Relaxed structures: Al3N2As

One point defect at a time was put into Al3N2As: As-on-N antisite; As-on-Al antisite (4-fold site); As vacancy. The perfect cell has 30 atoms. Its lattice was held, and the atoms relaxed.

Al3N2As (Imm2), relaxed in PBE:
{"group": "Imm2", "cell": {"a": 3.299, "b": 10.351, "c": 4.825}, "sites": [["Al", "2b", 0, 0.5, 0.1028], ["Al", "4d", 0, 0.1962, 0.9582], ["As", "2a", 0, 0, 0.2371], ["N", "4d", 0, 0.3238, 0.2467]]}

A neutral As-on-N antisite in Al3N2As (Imm2), 30-atom cell, relaxed in PBE:
30
Lattice="-4.9489 -5.1754 -2.4124 4.9489 -5.1754 2.4124 -6.5985 0 4.8248" pbc="T T T"
Al -4.868 -5.218 -2.001
Al -3.317 -7.235 -0.212
Al -3.373 -3.187 -0.132
As 0.036 -5.153 1.026
N -3.385 -8.595 1.111
N 0.033 -8.6 1.105
As -3.44 -5.204 1.138
As -6.607 -5.164 1.215
N -3.185 -1.811 1.185
N 0.042 -1.814 1.165
Al -1.673 -8.588 1.977
Al -4.944 -8.297 2.213
Al -1.569 -1.908 2.212
Al -4.62 -2.04 2.394
Al -1.655 -4.822 2.635
Al 1.598 -5.216 2.832
Al -8.246 -5.174 2.997
Al -4.97 -5.175 2.99
As -4.837 -10.308 3.57
N -8.283 -7.015 3.63
N -5.074 -7.005 3.615
As -1.643 -6.938 3.599
N -1.634 -3.224 3.598
N -8.316 -3.397 3.729
N -4.854 -3.376 3.687
Al -6.671 -7.224 4.633
Al -6.581 -3.104 4.577
Al -3.242 -3.176 4.691
Al -3.615 -7.27 4.803
As -3.281 -5.199 6.009

A neutral As-on-Al antisite (4-fold site) in Al3N2As (Imm2), 30-atom cell, relaxed in PBE:
30
Lattice="-4.9489 -5.1754 -2.4124 4.9489 -5.1754 2.4124 -6.5985 0 4.8248" pbc="T T T"
As -4.918 -5.175 -1.649
Al -3.302 -7.262 -0.22
Al -3.302 -3.089 -0.22
As -6.614 -5.175 1.113
As -3.248 -5.175 1.102
As 0.079 -5.175 1.115
N -3.284 -8.535 1.221
N 0 -8.223 1.245
N 0 -2.128 1.245
N -3.284 -1.816 1.221
Al -4.958 -8.315 2.194
Al -1.634 -8.271 2.209
Al -1.634 -2.08 2.209
Al -4.958 -2.036 2.194
Al -4.922 -5.175 2.843
Al -8.316 -5.175 2.87
Al -1.609 -5.175 2.896
Al 1.663 -5.175 2.978
N -8.268 -6.992 3.562
N -4.944 -6.983 3.564
N -1.663 -6.977 3.617
N -8.268 -3.359 3.562
N -4.944 -3.368 3.564
N -1.663 -3.373 3.617
Al -3.31 -7.191 4.607
Al -6.606 -7.131 4.579
Al -6.606 -3.219 4.579
Al -3.31 -3.16 4.607
As -3.343 -5.175 6.022
As -0.059 -5.175 5.957

A neutral As vacancy in Al3N2As (Imm2), 30-atom cell, relaxed in PBE:
29
Lattice="-4.9489 -5.1754 -2.4124 4.9489 -5.1754 2.4124 -6.5985 0 4.8248" pbc="T T T"
Al -5.32 -5.175 -1.889
Al -3.328 -7.247 -0.202
Al -3.328 -3.104 -0.202
As -3.201 -5.175 1.077
N -3.322 -8.53 1.219
N -0.018 -8.497 1.209
As -6.673 -5.175 1.217
As 0.289 -5.175 1.159
N -0.018 -1.854 1.209
N -3.322 -1.821 1.219
Al -4.947 -8.363 2.229
Al -1.663 -8.334 2.224
Al -4.947 -1.988 2.229
Al -1.663 -2.017 2.224
Al -4.891 -5.175 2.846
Al -1.549 -5.175 2.807
Al -8.38 -5.175 2.9
Al 2.005 -5.175 2.909
N -8.253 -7.117 3.594
N -4.925 -6.989 3.589
N -1.635 -6.959 3.598
N -4.925 -3.361 3.589
N -1.635 -3.392 3.598
N -8.253 -3.233 3.594
Al -6.584 -7.205 4.629
Al -3.283 -7.117 4.586
Al -3.283 -3.234 4.586
Al -6.584 -3.146 4.629
As -0.293 -5.175 6.06
